Relaxed structures: Li2TaNbO6

Films of Li2TaNbO6 with (11-20) faces were cut to different thicknesses. Each has the bulk's composition, and bare surfaces. Indices refer to the conventional cell of the ordered crystal (R-3). The in-plane lattice was held at the bulk's, and all atoms relaxed.

The (11-20) surface of Li2TaNbO6 (R-3), 5.2 Å film, relaxed in PBE (VASP):
20
Lattice="7.584 0.0001 0 -0.425 5.4945 0 0 0 17.622" pbc="T T F"
O 4.187 4.427 6.42
Li 5.932 0.346 6.649
O 0.254 0.949 6.646
Li 1.357 5.326 7.139
O 1.712 3.32 7.304
O 5.601 2.224 7.425
Nb 3.809 3.117 7.568
Ta 0.035 2.392 7.766
O 3.177 1.079 8.17
O 6.932 4.312 8.407
O 3.807 3.93 9.215
O 0.403 1.668 9.452
Ta 3.544 0.355 9.856
Nb 6.929 5.125 10.054
O 5.562 0.523 10.197
O 1.442 4.922 10.318
Li 1.798 2.915 10.483
O 3.325 1.799 10.976
Li 5.231 2.401 10.973
O 6.552 3.815 11.202

The (11-20) surface of Li2TaNbO6 (R-3), 7.8 Å film, relaxed in PBE (VASP):
30
Lattice="7.584 0.0001 0 -0.425 5.4945 0 0 0 20.2271" pbc="T T F"
O 4.16 4.276 6.54
O 7.428 1.065 6.637
O 1.699 3.028 6.925
Li 5.498 5.48 7.325
Li 1.613 0.121 7.373
Nb 3.521 2.945 7.531
Ta -0.118 2.562 7.693
O 5.539 2.585 7.987
O 3.262 0.96 8.422
O -0.037 4.54 8.428
O 3.195 3.701 9.233
O 0.478 1.779 9.286
O 5.694 0.069 9.529
Li 5.163 3.005 9.93
Nb 0 0 10.114
Ta 3.792 0 10.114
Li 1.996 2.49 10.297
O 1.465 5.425 10.698
O 6.681 3.716 10.941
O 3.964 1.793 10.994
O 7.196 0.955 11.8
O 3.897 4.535 11.805
O 1.62 2.909 12.24
Ta 7.277 2.933 12.534
Nb 3.638 2.55 12.696
Li 1.661 0.014 12.902
Li 5.546 5.374 12.854
O 5.46 2.467 13.302
O -0.269 4.429 13.59
O 2.999 1.219 13.687

The (11-20) surface of Li2TaNbO6 (R-3), 10.4 Å film, relaxed in PBE (VASP):
40
Lattice="7.584 0.0001 0 -0.425 5.4945 0 0 0 22.8322" pbc="T T F"
O 4.441 4.459 6.338
O 0.473 1.036 6.442
Li 6.169 0.372 6.559
O 1.97 3.342 7.13
Li 1.482 5.38 7.198
O 5.818 2.272 7.283
Nb 4.001 3.127 7.426
Ta 0.236 2.478 7.552
O 3.455 1.03 8.22
O -0.331 4.442 8.299
O 4.054 3.894 9.098
O 0.615 1.7 9.194
Ta 3.801 0.265 9.896
O 5.775 0.579 10.049
Nb 7.173 5.277 9.981
O 1.608 4.956 10.253
Li 5.23 2.76 10.52
Li 1.669 2.862 10.509
O 3.398 1.789 10.982
O 6.828 3.787 11.055
O 3.911 4.455 11.777
O 0.181 0.959 11.85
Li 1.486 5.38 12.323
Li 5.508 5.482 12.312
O 1.547 3.286 12.579
O 5.388 2.169 12.784
Ta 7.363 2.482 12.937
Nb 3.565 2.965 12.851
O 2.964 1.047 13.639
O 6.684 4.348 13.734
O 3.485 3.799 14.533
O 0.125 1.717 14.613
Ta 3.343 0.269 15.281
Nb 6.737 5.115 15.406
O 5.346 0.475 15.549
Li 1.672 2.862 15.634
O 1.184 4.9 15.703
Li 4.995 2.375 16.273
O 3.107 1.712 16.39
O 6.297 3.783 16.494
